Relaxed structures: MgYAu2

The crystal structure of MgYAu2 was changed from P63/mmc to P4/mmm or Amm2. The composition was held, and the atoms and the lattice relaxed within each structure's symmetry.

MgYAu2 (P63/mmc), relaxed in r2SCAN (our DFT code):
{"group": "P6_3/mmc", "cell": {"a": 4.635, "c": 9.052}, "sites": [["Au", "4f", "1/3", "2/3", 0.5853], ["Mg", "2a", 0, 0, 0], ["Y", "2c", "1/3", "2/3", 0.25]]}

MgYAu2 (P63/mmc), relaxed in PBEsol (our DFT code):
{"group": "P6_3/mmc", "cell": {"a": 4.618, "c": 8.916}, "sites": [["Au", "4f", "1/3", "2/3", 0.5858], ["Mg", "2a", 0, 0, 0], ["Y", "2c", "1/3", "2/3", 0.25]]}

MgYAu2 (P63/mmc), relaxed in OFR2 (VASP):
{"group": "P6_3/mmc", "cell": {"a": 4.603, "c": 8.956}, "sites": [["Au", "4f", "1/3", "2/3", 0.5855], ["Mg", "2a", 0, 0, 0], ["Y", "2c", "1/3", "2/3", 0.25]]}

MgYAu2 (P63/mmc), relaxed in HSE06 (our DFT code):
{"group": "P6_3/mmc", "cell": {"a": 4.645, "c": 9.069}, "sites": [["Au", "4f", "1/3", "2/3", 0.585], ["Mg", "2a", 0, 0, 0], ["Y", "2c", "1/3", "2/3", 0.25]]}

MgYAu2 (P63/mmc), relaxed in WC (SIESTA):
{"group": "P6_3/mmc", "cell": {"a": 4.606, "c": 8.892}, "sites": [["Au", "4f", "1/3", "2/3", 0.5858], ["Mg", "2a", 0, 0, 0], ["Y", "2c", "1/3", "2/3", 0.25]]}

MgYAu2 (P4/mmm), relaxed in PBEsol (our DFT code):
{"group": "P4/mmm", "cell": {"a": 3.411, "c": 6.849}, "sites": [["Au", "2h", 0.5, 0.5, 0.269], ["Mg", "1b", 0, 0, 0.5], ["Y", "1a", 0, 0, 0]]}

MgYAu2 (P4/mmm), relaxed in HSE06 (our DFT code):
{"group": "P4/mmm", "cell": {"a": 3.417, "c": 7.049}, "sites": [["Au", "2h", 0.5, 0.5, 0.2698], ["Mg", "1b", 0, 0, 0.5], ["Y", "1a", 0, 0, 0]]}

MgYAu2 (Amm2), relaxed in PBEsol (our DFT code):
{"group": "Amm2", "cell": {"a": 4.415, "b": 3.653, "c": 10.554}, "sites": [["Au", "2a", 0, 0, 0.7265], ["Au", "2b", 0.5, 0, 0.5569], ["Mg", "2b", 0.5, 0, 0.2847], ["Y", "2a", 0, 0, 0.9981]]}

MgYAu2 (Amm2), relaxed in OFR2 (VASP):
{"group": "Amm2", "cell": {"a": 4.348, "b": 3.711, "c": 10.56}, "sites": [["Au", "2a", 0, 0, 0.7274], ["Au", "2b", 0.5, 0, 0.5558], ["Mg", "2b", 0.5, 0, 0.2848], ["Y", "2a", 0, 0, 0.9982]]}

MgYAu2 (Amm2), relaxed in HSE06 (our DFT code):
{"group": "Amm2", "cell": {"a": 4.495, "b": 3.672, "c": 10.649}, "sites": [["Au", "2a", 0, 0, 0.7253], ["Au", "2b", 0.5, 0, 0.5581], ["Mg", "2b", 0.5, 0, 0.2852], ["Y", "2a", 0, 0, 0.9975]]}

MgYAu2 (Amm2), relaxed in WC (SIESTA) (doubtful: it relaxed to a cell whose proportions differ from the given one's by over 8%):
{"group": "Amm2", "cell": {"a": 4.495, "b": 3.526, "c": 10.554}, "sites": [["Au", "2a", 0, 0, 0.727], ["Au", "2b", 0.5, 0, 0.5567], ["Mg", "2b", 0.5, 0, 0.2847], ["Y", "2a", 0, 0, 0.9979]]}
